Relaxed structures: InSbSTe2

In InSbSTe2, every In atom was replaced by Sc, Ga or Bi. Each began in the structure of InSbSTe2, and the atoms and the lattice relaxed within its symmetry.

InSbSTe2 (R3m), relaxed in r2SCAN+rVV10+SOC (our DFT code):
{"group": "R3m", "cell": {"a": 4.18, "c": 28.98}, "sites": [["In", "3a", 0, 0, 0.5996], ["S", "3a", 0, 0, 0.7807], ["Sb", "3a", 0, 0, 0.4042], ["Te", "3a", 0, 0, 0.0014], ["Te", "3a", 0, 0, 0.2142]]}

InSbSTe2 (R3m), relaxed in LDA (SIESTA):
{"group": "R3m", "cell": {"a": 4.202, "c": 26.817}, "sites": [["In", "3a", 0, 0, 0.4041], ["S", "3a", 0, 0, 0.2114], ["Sb", "3a", 0, 0, 0.5922], ["Te", "3a", 0, 0, 0.7933], ["Te", "3a", 0, 0, 0.999]]}

ScSbSTe2 (R3m), relaxed in PBE+D3(BJ) (our DFT code):
{"group": "R3m", "cell": {"a": 4.039, "c": 28.947}, "sites": [["S", "3a", 0, 0, 0.2166], ["Sb", "3a", 0, 0, 0.5949], ["Sc", "3a", 0, 0, 0.3994], ["Te", "3a", 0, 0, 0.0016], ["Te", "3a", 0, 0, 0.7874]]}

GaSbSTe2 (R3m), unstable to distortion according to a learned potential, relaxed in PBE+D3(BJ) (our DFT code):
{"group": "R3m", "cell": {"a": 4.059, "c": 27.662}, "sites": [["Ga", "3a", 0, 0, 0.5969], ["S", "3a", 0, 0, 0.7866], ["Sb", "3a", 0, 0, 0.4044], ["Te", "3a", 0, 0, 0.2141], ["Te", "3a", 0, 0, 0.9979]]}

BiSbSTe2 (R3m), relaxed in PBE+D3(BJ) (our DFT code):
{"group": "R3m", "cell": {"a": 4.197, "c": 28.953}, "sites": [["Bi", "3a", 0, 0, 0.4022], ["S", "3a", 0, 0, 0.2147], ["Sb", "3a", 0, 0, 0.5924], ["Te", "3a", 0, 0, 0.7981], ["Te", "3a", 0, 0, 0.9926]]}

BiSbSTe2 (R3m), relaxed in r2SCAN+rVV10+SOC (our DFT code):
{"group": "R3m", "cell": {"a": 4.21, "c": 29.745}, "sites": [["Bi", "3a", 0, 0, 0.4009], ["S", "3a", 0, 0, 0.2178], ["Sb", "3a", 0, 0, 0.5938], ["Te", "3a", 0, 0, 0.795], ["Te", "3a", 0, 0, 0.9926]]}

BiSbSTe2 (R3m), relaxed in LDA (SIESTA):
{"group": "R3m", "cell": {"a": 4.208, "c": 28.382}, "sites": [["Bi", "3a", 0, 0, 0.5965], ["S", "3a", 0, 0, 0.788], ["Sb", "3a", 0, 0, 0.4083], ["Te", "3a", 0, 0, 0.0074], ["Te", "3a", 0, 0, 0.1997]]}

ScSbSTe2 (R3m), held on the lattice of InSbSTe2, relaxed in PBE+D3(BJ) (our DFT code):
{"group": "R3m", "cell": {"a": 4.186, "c": 27.923}, "sites": [["S", "3a", 0, 0, 0.2173], ["Sb", "3a", 0, 0, 0.594], ["Sc", "3a", 0, 0, 0.4], ["Te", "3a", 0, 0, 0.0017], ["Te", "3a", 0, 0, 0.787]]}
